KNa2CrO3 (P42/mnm)

The starting structure is that of Na3CuO3 (P42/mnm), with Cu replaced by Cr, and the Na on one of its sites replaced by K.

Method
VASP relaxed the atoms and the lattice in PBE+U, with PBE PAW potentials (O, Na_pv, K_sv, Cr_pv), a 520 eV cutoff, Gaussian smearing of 0.05 eV, U = 3.7 eV on Cr d and 3×3×5 k-points along the computed cell's own vectors. r2SCAN was run once at that geometry, with no U, from the same starting spins. Its potential for Cr has the 3p shell in the core. The spins are collinear and spin–orbit coupling is left out, so no moment has an orbital part. An atom's moment is the part within a sphere round it, so the atoms' moments needn't add up to the cell's. In a test, such moments on V to Ni lay typically 0.2 to 0.4 μB from measured ordered moments. In a test, a search of spin orders like the one below ended with antiparallel spins for three in four known antiferromagnets, and with parallel ones for seven in eight ferromagnets.

Computing times, on virtual CPUs of a shared Intel Xeon server
Method | k-points | Work | Runs | Total CPU time
PBE+U (VASP) | 3×3×5 | 1 cell of 28 atoms, relaxed | 7 | 4.2 h
r2SCAN (VASP) | 3×3×5 | 1 cell of 28 atoms, fixed geometry | 1 | 81 min
A total includes any relaxation, mostly from another method's geometry, and further runs for band edges, spin states, other properties or references, whose cells and meshes can differ.

The PBE+U formation energy is against the pure elements, each relaxed by the same method but with no U on Cr. It includes the fitted corrections of Wang et al. (2021) that the Materials Project uses: −0.687 eV for each O and −1.999 eV for each Cr. In a test on known compounds, such values lay typically 0.05 eV per atom from measured enthalpies, and over 0.18 in one case of ten. It doesn't show whether the crystal is stable against other compounds.

Structure
The crystal is tetragonal (P42/mnm). Its 28-atom cell in JSON:
{"lattice_angstrom": [[9.822, 0.0, 0.0], [0.0, 9.822, 0.0], [0.0, 0.0, 4.7696]], "species": ["O", "O", "O", "O", "O", "O", "O", "O", "O", "O", "O", "O", "Na", "Na", "Na", "Na", "Na", "Na", "Na", "Na", "K", "K", "K", "K", "Cr", "Cr", "Cr", "Cr"], "fractional": [[0.0899, 0.0899, 0.5], [0.6973, 0.0973, 0.5], [0.4027, 0.1973, 0.0], [0.9027, 0.3027, 0.5], [0.1973, 0.4027, 0.0], [0.5899, 0.4101, 0.0], [0.4101, 0.5899, 0.0], [0.8027, 0.5973, 0.0], [0.0973, 0.6973, 0.5], [0.5973, 0.8027, 0.0], [0.3027, 0.9027, 0.5], [0.9101, 0.9101, 0.5], [0.368, 0.1213, 0.5], [0.6213, 0.132, 0.0], [0.1213, 0.368, 0.5], [0.868, 0.3787, 0.0], [0.132, 0.6213, 0.0], [0.8787, 0.632, 0.5], [0.3787, 0.868, 0.0], [0.632, 0.8787, 0.5], [0.1462, 0.1462, 0.0], [0.6462, 0.3538, 0.5], [0.3538, 0.6462, 0.5], [0.8538, 0.8538, 0.0], [0.8879, 0.1121, 0.5], [0.3879, 0.3879, 0.0], [0.6121, 0.6121, 0.0], [0.1121, 0.8879, 0.5]]}

Spin moments in μB, in the same order of atoms:
PBE+U: 0.00 −0.06 −0.06 −0.06 −0.06 0.00 0.00 0.06 0.06 0.06 0.06 0.00 0.00 0.00 0.00 0.00 0.00 0.00 0.00 0.00 0.00 0.00 0.00 0.00 2.89 2.89 −2.89 −2.89
r2SCAN: 0.00 −0.06 −0.06 −0.06 −0.06 0.00 0.00 0.06 0.06 0.06 0.06 0.00 0.00 0.00 0.00 0.00 0.00 0.00 0.00 0.00 0.00 0.00 0.00 0.00 2.81 2.81 −2.81 −2.81

Results
Property | Method and value
Net spin moment of the 28-atom cell | PBE+U gives 0.00 μB, r2SCAN gives 0.00 μB
Formation energy | PBE+U gives −1.676 eV/atom
Volume | PBE+U gives 16.43 Å³ per atom

In PBE+U the state given has antiparallel spins that cancel, and a gap at the computed k-points. Its spins started with sizes of 4 μB on Cr. The crystal was first relaxed from a start with parallel spins, and two other patterns of signs were then tried at that geometry. The lower lay 10 meV per atom of Cr below the first state, so it was relaxed in its turn and is the one given. The first had parallel spins, with a net moment of 12.00 μB for this cell. An order that wasn't tried may lie lower. The relaxation kept the symmetry of the atoms and their starting spins. Any distortions of under 0.02 Å were then averaged out.